Relaxed structures: MgAg3Ga3

One point defect at a time was put into MgAg3Ga3: Mg vacancy; Ag vacancy; Mg interstitial. The perfect cell has 28 atoms. Its lattice was held, and the atoms relaxed.

A neutral Mg vacancy in MgAg3Ga3 (R-3), 28-atom cell, relaxed in r2SCAN:
{"group": "R3", "cell": {"a": 7.704, "c": 31.23}, "sites": [["Ag", "9b", 0.0013, 0.3169, 0.2254], ["Ag", "9b", 0.0088, 0.6729, 0.7733], ["Ag", "9b", 0.0151, 0.3345, 0.7269], ["Ag", "9b", 0.0268, 0.6678, 0.9405], ["Ga", "9b", 0, 0.662, 0.3556], ["Ga", "9b", 0, 0.3331, 0.3116], ["Ga", "9b", 0.0017, 0.6622, 0.1886], ["Ga", "9b", 0.007, 0.3374, 0.4771], ["Mg", "3a", 0, 0, 0.4129], ["Mg", "3a", 0, 0, 0.5864], ["Mg", "3a", 0, 0, 0.9175]]}

A neutral Mg vacancy in MgAg3Ga3 (R-3), 28-atom cell, relaxed in PBEsol:
{"group": "R3", "cell": {"a": 7.658, "c": 31.075}, "sites": [["Ag", "9b", 0.0008, 0.6941, 0.7259], ["Ag", "9b", 0.0014, 0.3482, 0.6067], ["Ag", "9b", 0.0027, 0.66, 0.5599], ["Ag", "9b", 0.0184, 0.3509, 0.4415], ["Ga", "9b", 0.0002, 0.3335, 0.3554], ["Ga", "9b", 0.0022, 0.3288, 0.1901], ["Ga", "9b", 0.0047, 0.6712, 0.9773], ["Ga", "9b", 0.0066, 0.6711, 0.1444], ["Mg", "3a", 0, 0, 0.0823], ["Mg", "3a", 0, 0, 0.414], ["Mg", "3a", 0, 0, 0.5864]]}

A neutral Ag vacancy in MgAg3Ga3 (R-3), 28-atom cell, relaxed in r2SCAN:
27
Lattice="-7.7043 0 0 3.8522 6.6722 0 0 -4.4481 -10.41" pbc="T T T"
Ga 2.512 0.071 -10.064
Ga -1.32 2.253 -9.754
Ga -1.284 -2.226 -9.726
Ag -6.546 -2.009 -8.587
Ag -2.297 0.048 -8.569
Ag 1.23 2.121 -8.579
Mg -3.848 -2.157 -7.994
Mg -3.824 2.266 -7.788
Ag -5.27 0.036 -7.173
Ag -1.168 2.166 -7.079
Ag -1.231 -2.072 -6.983
Ga -6.402 -2.174 -5.906
Ga -2.608 0.018 -5.931
Ga 1.317 2.301 -5.904
Ga -5.152 0.008 -4.588
Ga -1.305 2.256 -4.548
Ga 2.555 4.427 -4.381
Ag -2.723 0.175 -3.38
Ag 1.301 2.133 -3.345
Ag -2.481 4.364 -3.33
Mg -0.296 -0.452 -2.202
Mg 0.445 4.452 -2.143
Ag -5.189 -0.008 -1.928
Ag -1.302 2.197 -1.913
Ga -2.685 0.184 -0.696
Ga 1.373 2.149 -0.711
Ga -2.695 4.291 -0.695

A neutral Ag vacancy in MgAg3Ga3 (R-3), 28-atom cell, relaxed in PBEsol:
27
Lattice="-7.6576 0 0 3.8288 6.6316 0 0 -4.4211 -10.3582" pbc="T T T"
Ga 2.499 0.076 -9.999
Ga -1.266 -2.209 -9.657
Ga -1.331 2.207 -9.69
Ag -6.501 -1.986 -8.55
Ag 1.204 2.047 -8.555
Ag -2.31 0.023 -8.521
Mg -3.821 -2.187 -7.944
Mg -3.807 2.248 -7.789
Ag -5.215 0.019 -7.119
Ag -1.165 2.117 -7.033
Ag -1.211 -2.063 -6.938
Ga -6.353 -2.178 -5.891
Ga -2.584 0 -5.893
Ga 1.321 2.274 -5.896
Ga -5.126 0.009 -4.546
Ga -1.283 2.249 -4.509
Ga 2.561 4.38 -4.337
Ag -2.714 0.212 -3.358
Ag 1.279 2.122 -3.338
Ag -2.46 4.357 -3.321
Mg -0.278 -0.392 -2.214
Mg 0.419 4.447 -2.163
Ag -5.157 0.011 -1.907
Ag -1.296 2.213 -1.888
Ga -2.695 0.242 -0.699
Ga 1.384 2.151 -0.719
Ga -2.687 4.266 -0.703

A neutral Mg interstitial in MgAg3Ga3 (R-3), 28-atom cell, relaxed in r2SCAN:
29
Lattice="-7.7043 0 0 3.8522 6.6722 0 0 -4.4481 -10.41" pbc="T T T"
Ga -5.117 -0.213 -9.933
Ga -1.257 -2.056 -9.599
Ga -1.454 2.25 -9.64
Ag 0.608 0.942 -8.52
Ag -6.509 -2.226 -8.398
Ag -2.462 -0.025 -8.364
Mg -4.33 2.176 -8.272
Mg -3.646 -2.584 -8.112
Ag -5.062 -0.202 -7.044
Ag -1.387 2.139 -6.926
Ag -1.181 -2.103 -6.797
Ga 1.392 2.338 -6.007
Ga -6.33 -2.314 -5.807
Ga -2.751 -0.001 -5.739
Mg -0.043 0.072 -5.084
Ga -5.036 0.143 -4.44
Ga -1.454 2.46 -4.371
Ga 2.378 4.475 -4.172
Ag 1.1 2.246 -3.382
Ag -2.544 4.677 -3.25
Ag -2.726 0.349 -3.136
Mg -4.139 2.728 -2.066
Mg 0.394 4.64 -1.913
Ag -5.322 0.17 -1.812
Ag -1.276 2.37 -1.78
Ag 3.16 5.872 -1.664
Ga 1.177 2.204 -0.579
Ga -2.481 4.569 -0.536
Ga -2.669 0.358 -0.246
